Triclinic Sr2TlInBrCl5 from first principles

This crystal was modelled from Sr2TlInBr6 (R3) by replacing 83.3% of the Br by Cl in an ordered pattern.

The geometry is from r2SCAN (our DFT code, 500 eV cutoff). Single-point runs followed with G0W0@PBE (VASP). Values from PBEsol (our DFT code) follow a separate relaxation.

Computing times, on virtual CPUs of a shared AMD EPYC server
Method | k-points | One run
r2SCAN (our DFT code) | 4×4×4 | 2.5 min on 1 CPU
PBEsol (our DFT code) | 4×4×4 | 81 s on 1 CPU
r2SCAN (our DFT code, second run) | 4×4×4 | 77 s on 1 CPU
DSH (VASP) | 2×2×2 | not given
HSE06 (our DFT code) | 2×2×2 | 43 s on 1 CPU
G0W0@PBE (VASP) | 2×2×2 | not given
evGW0@r2SCAN (VASP) | 2×2×2 | not given
One run is the wall time to compute the 10-atom cell from scratch, at fixed geometry with those k-points, plus any analysis of its bands, orbitals and charges, which differs between methods. One run of DSH (VASP) leaves out the run for its permittivity.

The G0W0@PBE gap is rough, as its basis and k-mesh aren't fully converged. Spin-orbit coupling is left out of the properties listed below, though the crystal holds Tl. The formation energy's elemental references include the Br2 molecule.

The crystal is triclinic (P1). Its primitive cell in fractional coordinates:
a, b, c = 7.937, 7.821, 8.003 Å; α, β, γ = 60.26°, 58.06°, 60.08°
Cl 0.9468 0.5708 0.13
Cl 0.5832 0.1409 0.9403
Cl 0.1378 0.942 0.5643
Cl 0.0733 0.44 0.6395
Cl 0.4332 0.6417 0.0989
Br 0.6396 0.068 0.4413
Sr 0.7887 0.7836 0.7998
Sr 0.2782 0.2952 0.2834
In 0.4964 0.5066 0.5048
Tl 0.017 0.0052 0.9917

At 0 K, r2SCAN finds no imaginary vibration at the zone centre.

Property | r2SCAN | G0W0@PBE | PBEsol
Band gap (eV) | 4.03 | 5.58 | 3.58
Formation energy (eV/atom) | −2.067 | n/a | −1.827
Volume per atom (Å³) | 34.68 | n/a | 33.44
Mean static permittivity | 13.3 | n/a | 11.3
Bulk modulus (GPa) | n/a | n/a | 20
Harmonic-mean hole mass (m_e) | 3.58 | n/a | n/a

In r2SCAN the gap is nearly direct; the valence edge is mainly In s and Cl p; the conduction edge is mainly In p and Tl p. The self-consistent evGW0@r2SCAN in the program VASP gives a band gap of 6.01 eV.